Computed properties of MoGeSi (Cmmm)

The starting structure is that of MoSi2 (I4/mmm), with 1/2 of the Si replaced by Ge in one ordered arrangement.

Structure relaxed by PBE in the program GPAW. Relaxed separately: the machine-learned potential MACE-MPA-0.

Computing times, on virtual CPUs of a shared server
Method | k-points | One run
PBE (GPAW) | 10×10×9 | 4 min on 2 CPUs
MACE-MPA-0 | n/a | under 1 s on 1 CPU
One run is the wall time to compute the 6-atom cell from scratch, at fixed geometry with those k-points, plus any analysis of its bands, orbitals and charges, which differs between methods.

The density of states is a broadened average over interpolated bands, and can be 20% or more from the value at the Fermi level itself.

The crystal is orthorhombic (Cmmm). Its primitive cell in POSCAR format:
MoGeSi
1.0
2.32 -4.0375 0
2.32 4.0375 0
0 0 4.6361
Si Ge Mo
2 2 2
Direct
0.6605 0.3395 0
0.3395 0.6605 0
0.1655 0.8345 0.5
0.8345 0.1655 0.5
0 0 0
0.5 0.5 0.5

Formation energy (eV/atom): PBE gives −0.294, MACE-MPA-0 gives −0.297
Volume per atom (Å³): PBE gives 14.48, MACE-MPA-0 gives 14.56
Bulk modulus (GPa): MACE-MPA-0 gives 185
Density of states at E_F (states/eV per atom): PBE gives 0.15

It has no band gap in PBE, and the states at the Fermi level are mainly Mo d.

At 0 K, MACE-MPA-0 finds no imaginary vibration in a supercell of 48 atoms.